Relaxed structures: AgAlS2

In AgAlS2, every S atom was replaced by O, Se or Te. Each began in the structure of AgAlS2, and the atoms and the lattice relaxed within its symmetry.

AgAlS2 (P3m1), relaxed in HSE03 (VASP):
{"group": "P3m1", "cell": {"a": 3.518, "c": 6.857}, "sites": [["Ag", "1a", 0, 0, 0.9982], ["Al", "1b", "1/3", "2/3", 0.463], ["S", "1a", 0, 0, 0.6431], ["S", "1c", "2/3", "1/3", 0.2607]]}

AgAlO2 (P3m1), unstable to distortion according to a learned potential, relaxed in r2SCAN (our DFT code):
{"group": "P3m1", "cell": {"a": 2.865, "c": 6.015}, "sites": [["Ag", "1a", 0, 0, 0.9808], ["Al", "1b", "1/3", "2/3", 0.4656], ["O", "1a", 0, 0, 0.6203], ["O", "1c", "2/3", "1/3", 0.2983]]}

AgAlO2 (P3m1), unstable to distortion according to a learned potential, relaxed in PBEsol (our DFT code):
{"group": "P3m1", "cell": {"a": 2.864, "c": 5.989}, "sites": [["Ag", "1a", 0, 0, 0.9804], ["Al", "1b", "1/3", "2/3", 0.4657], ["O", "1a", 0, 0, 0.6217], ["O", "1c", "2/3", "1/3", 0.2972]]}

AgAlO2 (P3m1), unstable to distortion according to a learned potential, relaxed in r2SCAN+D3(BJ) (our DFT code):
{"group": "P3m1", "cell": {"a": 2.853, "c": 5.992}, "sites": [["Ag", "1a", 0, 0, 0.981], ["Al", "1b", "1/3", "2/3", 0.4656], ["O", "1a", 0, 0, 0.6207], ["O", "1c", "2/3", "1/3", 0.2977]]}

AgAlO2 (P3m1), unstable to distortion according to a learned potential, relaxed in HSE06 (VASP):
{"group": "P3m1", "cell": {"a": 2.874, "c": 5.986}, "sites": [["Ag", "1a", 0, 0, 0.982], ["Al", "1b", "1/3", "2/3", 0.4656], ["O", "1a", 0, 0, 0.6202], ["O", "1c", "2/3", "1/3", 0.2972]]}

AgAlO2 (P3m1), unstable to distortion according to a learned potential, relaxed in HSE03 (VASP):
{"group": "P3m1", "cell": {"a": 2.873, "c": 5.991}, "sites": [["Ag", "1a", 0, 0, 0.9817], ["Al", "1b", "1/3", "2/3", 0.4656], ["O", "1a", 0, 0, 0.62], ["O", "1c", "2/3", "1/3", 0.2977]]}

AgAlSe2 (P3m1), relaxed in r2SCAN+D3(BJ) (our DFT code):
{"group": "P3m1", "cell": {"a": 3.695, "c": 7.103}, "sites": [["Ag", "1a", 0, 0, 0.0028], ["Al", "1b", "1/3", "2/3", 0.4625], ["Se", "1a", 0, 0, 0.6476], ["Se", "1c", "2/3", "1/3", 0.2522]]}

AgAlSe2 (P3m1), relaxed in HSE03 (VASP):
{"group": "P3m1", "cell": {"a": 3.722, "c": 7.147}, "sites": [["Ag", "1a", 0, 0, 0.0027], ["Al", "1b", "1/3", "2/3", 0.4623], ["Se", "1a", 0, 0, 0.6455], ["Se", "1c", "2/3", "1/3", 0.2545]]}

AgAlTe2 (P3m1), relaxed in r2SCAN (our DFT code):
{"group": "P3m1", "cell": {"a": 4.074, "c": 7.517}, "sites": [["Ag", "1a", 0, 0, 0.012], ["Al", "1b", "1/3", "2/3", 0.4615], ["Te", "1a", 0, 0, 0.6525], ["Te", "1c", "2/3", "1/3", 0.239]]}

AgAlTe2 (P3m1), relaxed in PBEsol (our DFT code):
{"group": "P3m1", "cell": {"a": 4.033, "c": 7.415}, "sites": [["Ag", "1a", 0, 0, 0.0147], ["Al", "1b", "1/3", "2/3", 0.4613], ["Te", "1a", 0, 0, 0.655], ["Te", "1c", "2/3", "1/3", 0.2341]]}

AgAlTe2 (P3m1), relaxed in AM05 (VASP):
{"group": "P3m1", "cell": {"a": 4.042, "c": 7.42}, "sites": [["Ag", "1a", 0, 0, 0.0149], ["Al", "1b", "1/3", "2/3", 0.461], ["Te", "1a", 0, 0, 0.6545], ["Te", "1c", "2/3", "1/3", 0.2346]]}

AgAlTe2 (P3m1), relaxed in r2SCAN+D3(BJ) (our DFT code):
{"group": "P3m1", "cell": {"a": 4.041, "c": 7.48}, "sites": [["Ag", "1a", 0, 0, 0.0118], ["Al", "1b", "1/3", "2/3", 0.4614], ["Te", "1a", 0, 0, 0.6532], ["Te", "1c", "2/3", "1/3", 0.2387]]}

AgAlTe2 (P3m1), relaxed in HSE03 (VASP):
{"group": "P3m1", "cell": {"a": 4.062, "c": 7.541}, "sites": [["Ag", "1a", 0, 0, 0.0108], ["Al", "1b", "1/3", "2/3", 0.4613], ["Te", "1a", 0, 0, 0.6509], ["Te", "1c", "2/3", "1/3", 0.2421]]}

AgAlSe2 (P3m1), held on the lattice of AgAlS2, relaxed in r2SCAN (our DFT code):
{"group": "P3m1", "cell": {"a": 3.517, "c": 6.853}, "sites": [["Ag", "1a", 0, 0, 0.0024], ["Al", "1b", "1/3", "2/3", 0.4617], ["Se", "1a", 0, 0, 0.6516], ["Se", "1c", "2/3", "1/3", 0.2493]]}

AgAlSe2 (P3m1), held on the lattice of AgAlS2, relaxed in PBEsol (our DFT code):
{"group": "P3m1", "cell": {"a": 3.496, "c": 6.753}, "sites": [["Ag", "1a", 0, 0, 0.0046], ["Al", "1b", "1/3", "2/3", 0.4613], ["Se", "1a", 0, 0, 0.6533], ["Se", "1c", "2/3", "1/3", 0.2458]]}

AgAlSe2 (P3m1), held on the lattice of AgAlS2, relaxed in r2SCAN+D3(BJ) (our DFT code):
{"group": "P3m1", "cell": {"a": 3.493, "c": 6.821}, "sites": [["Ag", "1a", 0, 0, 0.0022], ["Al", "1b", "1/3", "2/3", 0.4616], ["Se", "1a", 0, 0, 0.6521], ["Se", "1c", "2/3", "1/3", 0.249]]}

AgAlSe2 (P3m1), held on the lattice of AgAlS2, relaxed in HSE06 (VASP):
{"group": "P3m1", "cell": {"a": 3.517, "c": 6.854}, "sites": [["Ag", "1a", 0, 0, 0.0025], ["Al", "1b", "1/3", "2/3", 0.4615], ["Se", "1a", 0, 0, 0.6509], ["Se", "1c", "2/3", "1/3", 0.2501]]}

AgAlSe2 (P3m1), held on the lattice of AgAlS2, relaxed in HSE03 (VASP):
{"group": "P3m1", "cell": {"a": 3.518, "c": 6.857}, "sites": [["Ag", "1a", 0, 0, 0.0025], ["Al", "1b", "1/3", "2/3", 0.4615], ["Se", "1a", 0, 0, 0.6509], ["Se", "1c", "2/3", "1/3", 0.2502]]}
